Relaxed structures: WMoS2Se2

Biaxial strain was applied to WMoS2Se2 in the (0001) plane. Positive strain is tensile. Indices refer to the conventional cell of the ordered crystal (P-6m2). The atoms and the rest of the lattice relaxed, so that the only stress is the imposed one.

WMoS2Se2 (P-6m2), -1% biaxial strain in the (0001) plane, relaxed in PBE+D3(BJ) (VASP):
{"group": "P-6m2", "cell": {"a": 3.179, "c": 12.499}, "sites": [["Mo", "1a", 0, 0, 0], ["S", "2g", 0, 0, 0.3747], ["Se", "2h", "1/3", "2/3", 0.137], ["W", "1d", "1/3", "2/3", 0.5]]}

WMoS2Se2 (P-6m2), -0.5% biaxial strain in the (0001) plane, relaxed in PBE+D3(BJ) (VASP):
{"group": "P-6m2", "cell": {"a": 3.195, "c": 12.476}, "sites": [["Mo", "1a", 0, 0, 0], ["S", "2g", 0, 0, 0.3749], ["Se", "2h", "1/3", "2/3", 0.1367], ["W", "1d", "1/3", "2/3", 0.5]]}

WMoS2Se2 (P-6m2), +0.5% biaxial strain in the (0001) plane, relaxed in PBE+D3(BJ) (VASP):
{"group": "P-6m2", "cell": {"a": 3.227, "c": 12.431}, "sites": [["Mo", "1a", 0, 0, 0], ["S", "2g", 0, 0, 0.3753], ["Se", "2h", "1/3", "2/3", 0.1363], ["W", "1d", "1/3", "2/3", 0.5]]}

WMoS2Se2 (P-6m2), +1% biaxial strain in the (0001) plane, relaxed in PBE+D3(BJ) (VASP):
{"group": "P-6m2", "cell": {"a": 3.243, "c": 12.409}, "sites": [["Mo", "1a", 0, 0, 0], ["S", "2g", 0, 0, 0.3755], ["Se", "2h", "1/3", "2/3", 0.136], ["W", "1d", "1/3", "2/3", 0.5]]}

WMoS2Se2 (P-6m2), +1% biaxial strain in the (0001) plane, other dimensions held, relaxed in PBE+D3(BJ) (VASP):
{"group": "P-6m2", "cell": {"a": 3.243, "c": 12.453}, "sites": [["Mo", "1a", 0, 0, 0], ["S", "2g", 0, 0, 0.3759], ["Se", "2h", "1/3", "2/3", 0.1356], ["W", "1d", "1/3", "2/3", 0.5]]}
